Relaxed structures: NiRu

Films of NiRu with (11-20) faces were cut to different thicknesses. Each has the bulk's composition, and bare surfaces. Indices refer to the conventional cell of the ordered crystal (R-3m). On the cubic axes of the simpler crystal in which Ru and Ni aren't told apart, (11-20) is of the type {110}. The in-plane lattice was held at the bulk's, and all atoms relaxed.

The (11-20) surface of NiRu (R-3m), 3.9 Å film, relaxed in PBE (VASP):
6
Lattice="4.4703 0.0008 0 -1.5355 4.2689 0 0 0 15.6203" pbc="T T F"
Ru 2.235 0 6.614
Ni -0.768 2.134 6.629
Ni 0 0 7.81
Ru 1.467 2.135 7.81
Ru 2.235 0 9.007
Ni -0.768 2.134 8.991

The (11-20) surface of NiRu (R-3m), 5.2 Å film, relaxed in PBE (VASP):
8
Lattice="4.4703 0.0008 0 -1.5355 4.2689 0 0 0 16.9305" pbc="T T F"
Ru 2.235 0 6.659
Ni -0.768 2.134 6.661
Ni 0 0 7.723
Ru 1.467 2.135 7.726
Ru 2.235 0 9.205
Ni -0.768 2.134 9.207
Ni 0 0 10.269
Ru 1.467 2.135 10.271

The (11-20) surface of NiRu (R-3m), 6.6 Å film, relaxed in PBE (VASP):
10
Lattice="4.4703 0.0008 0 -1.5355 4.2689 0 0 0 18.2406" pbc="T T F"
Ru 2.235 0 6.625
Ni -0.768 2.134 6.663
Ru 1.467 2.135 7.742
Ni 0 0 7.79
Ru 2.235 0 9.12
Ni -0.768 2.134 9.12
Ni 0 0 10.45
Ru 1.467 2.135 10.499
Ru 2.235 0 11.615
Ni -0.768 2.134 11.578

The (11-20) surface of NiRu (R-3m), 7.9 Å film, relaxed in PBE (VASP):
12
Lattice="4.4703 0.0008 0 -1.5355 4.2689 0 0 0 19.5508" pbc="T T F"
Ni -0.768 2.134 6.646
Ru 2.235 0 6.656
Ru 1.467 2.135 7.71
Ni 0 0 7.801
Ni -0.768 2.134 9.117
Ru 2.235 0 9.176
Ni 0 0 10.434
Ru 1.467 2.135 10.374
Ru 2.235 0 11.841
Ni -0.768 2.134 11.75
Ni 0 0 12.904
Ru 1.467 2.135 12.895
